Trigonal MnPtO3 from first principles

The starting structure is that of ZnSnO3 (R-3), with Zn replaced by Mn, and Sn replaced by Pt.

VASP relaxed the atoms and the lattice in PBE+U, with PBE PAW potentials (O, Mn_pv, Pt), a 520 eV cutoff, Gaussian smearing of 0.05 eV, U = 3.9 eV on Mn d and 5×5×5 k-points along the computed cell's own vectors. r2SCAN was run once at that geometry, with no U, from the same starting spins. The spins are collinear and spin–orbit coupling is left out, so no moment has an orbital part. An atom's moment is the part within a sphere round it, so the atoms' moments needn't add up to the cell's. In a test, such moments on V to Ni lay typically 0.2 to 0.4 μB from measured ordered moments. In a test, a search of spin orders like the one below ended with antiparallel spins for three in four known antiferromagnets, and with parallel ones for seven in eight ferromagnets.

Computing times, on virtual CPUs of a shared server
Method | k-points | Work | Runs | Total CPU time
PBE+U (VASP) | 5×5×5 | 1 cell of 10 atoms, relaxed | 7 | 51 min
r2SCAN (VASP) | 5×5×5 | 1 cell of 10 atoms, fixed geometry | 1 | 6.2 min
A total includes any relaxation, mostly from another method's geometry, and further runs for band edges, spin states, other properties or references, whose cells and meshes can differ.

The PBE+U formation energy is against the pure elements, each relaxed by the same method but with no U on Mn. It includes the fitted corrections of Wang et al. (2021) that the Materials Project uses: −0.687 eV for each O and −1.668 eV for each Mn. In a test on known compounds, such values lay typically 0.05 eV per atom from measured enthalpies, and over 0.18 in one case of ten. It doesn't show whether the crystal is stable against other compounds.

Property | Method and value
Net spin moment of the 10-atom cell | PBE+U gives 0.00 μB, r2SCAN gives 0.00 μB
Formation energy | PBE+U gives −1.408 eV/atom
Volume | PBE+U gives 11.86 Å³ per atom

In PBE+U the state given has antiparallel spins that cancel, and a gap at the computed k-points. Its spins started with sizes of 5 μB on Mn. The crystal was first relaxed from a start with parallel spins, and two other patterns of signs were then tried at that geometry. The lower lay 21 meV per atom of Mn below the first state, so it was relaxed in its turn and is the one given. The first had parallel spins, with a net moment of 10.00 μB for this cell. An order that wasn't tried may lie lower. The relaxation kept the symmetry of the atoms and their starting spins. Any distortions of under 0.02 Å were then averaged out.

The crystal is trigonal (R-3). Its 10-atom cell in JSON:
{"lattice_angstrom": [[2.6735, 1.5436, 4.7903], [-2.6735, 1.5436, 4.7903], [0.0, -3.0871, 4.7903]], "species": ["O", "O", "O", "O", "O", "O", "Mn", "Mn", "Pt", "Pt"], "fractional": [[0.0525, 0.4411, 0.7727], [0.7727, 0.0525, 0.4411], [0.4411, 0.7727, 0.0525], [0.9475, 0.5589, 0.2273], [0.5589, 0.2273, 0.9475], [0.2273, 0.9475, 0.5589], [0.364, 0.364, 0.364], [0.636, 0.636, 0.636], [0.1596, 0.1596, 0.1596], [0.8404, 0.8404, 0.8404]]}

Spin moments in μB, in the same order of atoms:
PBE+U: −0.01 −0.01 −0.01 0.01 0.01 0.01 4.57 −4.57 −0.03 0.03
r2SCAN: −0.01 −0.01 −0.01 0.01 0.01 0.01 4.45 −4.45 −0.04 0.04